Relaxed structures: O

The crystal structure of O was changed from C2/m to P2/c, R-3m or C2/c. The composition was held, and the atoms and the lattice relaxed within each structure's symmetry.

O (C2/m), started as C2/m, spin-polarized, relaxed in r2SCAN+D3(BJ) (our DFT code):
{"group": "C2/m", "cell": {"a": 5.755, "b": 3.363, "c": 4.315, "beta": 121.7}, "sites": [["O", "4i", 0.02, 0, 0.1519]]}

O (Cmme), unstable to distortion according to a learned potential, relaxed in rVV10 (our DFT code):
{"group": "Cmme", "cell": {"a": 3.086, "b": 7.669, "c": 4.038}, "sites": [["O", "8m", 0, 0.1701, 0.6864]]}

O (R-3m), spin-polarized, unstable to distortion according to a learned potential, relaxed in HSE06+D3 (VASP):
{"group": "R-3m", "cell": {"a": 3.422, "c": 11.256}, "sites": [["O", "6c", 0, 0, 0.0537]]}
